Relaxed structures: VSiTe

Sheets with different numbers of (001) layers were taken from layered VSiTe, stacked as in the bulk. Indices refer to the conventional cell of the ordered crystal (P4/nmm). Each sheet stands free in vacuum, and its atoms and in-plane lattice relaxed.

VSiTe (P4/nmm), relaxed in rVV10:
{"group": "P4/nmm", "origin": 2, "cell": {"a": 3.474, "c": 9.807}, "sites": [["Si", "2a", 0.25, 0.75, 0], ["Te", "2c", 0.25, 0.25, 0.3306], ["V", "2c", 0.25, 0.25, 0.8101]]}

A sheet of VSiTe (P4/nmm), 1 layer, relaxed in r2SCAN+D3(BJ):
6
Lattice="3.4281 0 0 0 3.4281 0 0 0 19.4846" pbc="T T F"
Te 1.714 0 6.558
V 0 1.714 7.899
Si 0 0 9.742
Si 1.714 1.714 9.742
V 1.714 0 11.585
Te 0 1.714 12.927

A sheet of VSiTe (P4/nmm), 1 layer, relaxed in rVV10:
6
Lattice="3.4693 0 0 0 3.4693 0 0 0 19.4846" pbc="T T F"
Te 1.735 0 6.489
V 0 1.735 7.876
Si 0 0 9.742
Si 1.735 1.735 9.742
V 1.735 0 11.608
Te 0 1.735 12.995

A sheet of VSiTe (P4/nmm), 2 layers, relaxed in r2SCAN+D3(BJ):
12
Lattice="3.4275 0 0 0 3.4275 0 0 0 29.292" pbc="T T F"
Te 1.714 0 6.662
V 0 1.714 8.004
Si 0 0 9.846
Si 1.714 1.714 9.846
V 1.714 0 11.686
Te 0 1.714 13.018
Te 1.714 0 16.274
V 0 1.714 17.606
Si 0 0 19.446
Si 1.714 1.714 19.446
V 1.714 0 21.288
Te 0 1.714 22.63

A sheet of VSiTe (P4/nmm), 2 layers, relaxed in rVV10:
12
Lattice="3.4712 0 0 0 3.4712 0 0 0 29.292" pbc="T T F"
Te 1.736 0 6.482
V 0 1.736 7.868
Si 0 0 9.734
Si 1.736 1.736 9.734
V 1.736 0 11.597
Te 0 1.736 12.98
Te 1.736 0 16.312
V 0 1.736 17.695
Si 0 0 19.558
Si 1.736 1.736 19.558
V 1.736 0 21.424
Te 0 1.736 22.81

A sheet of VSiTe (P4/nmm), 3 layers, relaxed in r2SCAN+D3(BJ):
18
Lattice="3.4277 0 0 0 3.4277 0 0 0 39.0994" pbc="T T F"
Te 1.714 0 6.773
V 0 1.714 8.115
Si 0 0 9.957
Si 1.714 1.714 9.957
V 1.714 0 11.796
Te 0 1.714 13.127
Te 1.714 0 16.381
V 0 1.714 17.711
Si 0 0 19.55
Si 1.714 1.714 19.55
V 1.714 0 21.388
Te 0 1.714 22.719
Te 1.714 0 25.972
V 0 1.714 27.303
Si 0 0 29.143
Si 1.714 1.714 29.143
V 1.714 0 30.985
Te 0 1.714 32.326

A sheet of VSiTe (P4/nmm), 3 layers, relaxed in rVV10:
18
Lattice="3.4716 0 0 0 3.4716 0 0 0 39.0994" pbc="T T F"
Te 1.736 0 6.477
V 0 1.736 7.863
Si 0 0 9.728
Si 1.736 1.736 9.728
V 1.736 0 11.591
Te 0 1.736 12.974
Te 1.736 0 16.305
V 0 1.736 17.687
Si 0 0 19.55
Si 1.736 1.736 19.55
V 1.736 0 21.412
Te 0 1.736 22.795
Te 1.736 0 26.126
V 0 1.736 27.508
Si 0 0 29.371
Si 1.736 1.736 29.371
V 1.736 0 31.237
Te 0 1.736 32.622
